Orthorhombic Mo2CSi from first principles

This crystal was modelled from W2CSi (Pmm2; itself made from WC by substitution) by replacing W by Mo.

How was it computed?
Structure relaxed by r2SCAN in our DFT code. Relaxed separately: PBEsol (our DFT code).

Computing times, on virtual CPUs of a shared Intel Xeon (Granite Rapids) server
Method | k-points | One run
r2SCAN (our DFT code) | 14×14×7 | 3 min on 1 CPU
r2SCAN (VASP) | 14×14×7 | not given
PBEsol (our DFT code) | 14×14×7 | 61 s on 1 CPU
One run is the wall time to compute the 4-atom cell from scratch, at fixed geometry with those k-points, plus any analysis of its bands, orbitals and charges, which differs between methods.

The formation energy's elemental references include diamond-cubic C. The plasma energy is the unscreened one, from the bands' slopes on the Fermi surface, which was sampled on a fine grid of its own, and not on the k-mesh. It is not the plasmon's energy, which is shifted by transitions between bands. Among metals that have been measured, Drude fits to optical data mostly come within 10% of such values for simple and noble metals. They are up to about 40% lower for transition metals and their compounds, and lower still for strongly correlated ones. The mean over directions is a root mean square. The product ρλ of resistivity and mean free path follows from the Fermi surface alone, which was sampled on a fine grid of its own, and not on the k-mesh. It assumes one mean free path λ for all electrons, and gives neither ρ nor λ by itself. The smaller it is, the less resistivity a thin film's or wire's surfaces add. As a guide to real films it is rough: among metals that have been measured, fits to resistivity against thickness match it for some, and are larger for most, at times tenfold. The mean over directions is a harmonic one.

Where are the atoms?
The crystal is orthorhombic (Pmm2). Its primitive cell in extended XYZ format, in Å:
4
Lattice="2.9393 0 0 0 3.0317 0 0 0 5.7608" pbc="T T T"
C 1.47 0 3.839
Si 1.47 1.516 1.042
Mo 0 0 5.465
Mo 0 1.516 3.096

What does the calculation predict?
Property | Method and value
Formation energy (eV/atom) | r2SCAN gives −0.013, PBEsol gives −0.069
Volume per atom (Å³) | r2SCAN gives 12.83, PBEsol gives 12.61
Drude plasma energy (mean over directions), in eV | r2SCAN gives 4.38, PBEsol gives 4.45
Resistivity times mean free path, ρλ (mean over directions), in 10⁻¹⁶ Ω m² | r2SCAN gives 12.5, PBEsol gives 12.0

It has no band gap in r2SCAN, and the states at the Fermi level are mainly Mo d.

What is known of its stability?
At 0 K, PBEsol finds no imaginary vibration in a supercell of 72 atoms.